Computed properties of K2AuAsCl6 (Fm-3m)

The starting structure is that of K2AuAsBr6 (Fm-3m), with Br replaced by Cl.

How was it computed?
PBEsol: plane-wave DFT (VASP), gave the structure
PET-MAD-S 1.6: machine-learned potential, relaxed for itself

Computing times, on virtual CPUs of a shared server
Method | k-points | One run
PBEsol (VASP) | 5×5×5 | 2.1 min on 1 CPU
r2SCAN+D3(BJ) (VASP) | 5×5×5 | 4.9 min on 1 CPU
PET-MAD-S 1.6 | n/a | under 1 s on 1 CPU
One run is the wall time to compute the 10-atom cell from scratch, at fixed geometry with those k-points, plus any analysis of its bands, orbitals and charges, which differs between methods.

A machine-learned potential finds that this structure, once disturbed, distorts and gains at least 77 meV per atom.

Where are the atoms?
The crystal is cubic (Fm-3m). Its primitive cell in POSCAR format:
K2AuAsCl6
1.0
0 5.0801 5.0801
5.0801 0 5.0801
5.0801 5.0801 0
Cl K As Au
6 2 1 1
Direct
0.7552 0.2448 0.2448
0.2448 0.2448 0.7552
0.2448 0.7552 0.7552
0.2448 0.7552 0.2448
0.7552 0.2448 0.7552
0.7552 0.7552 0.2448
0.75 0.75 0.75
0.25 0.25 0.25
0 0 0
0.5 0.5 0.5

As has 6 Cl at 2.49 Å; Au has 6 Cl at 2.59 Å.

What does the calculation predict?
Formation energy (eV/atom): PBEsol gives −1.082, PET-MAD-S 1.6 gives −1.229
Volume per atom (Å³): PBEsol gives 26.22, PET-MAD-S 1.6 gives 26.86

It has no band gap in PBEsol.

What is known of its stability?
At 0 K, PET-MAD-S 1.6 finds it unstable, with imaginary vibration at the zone centre (down to 38i cm⁻¹).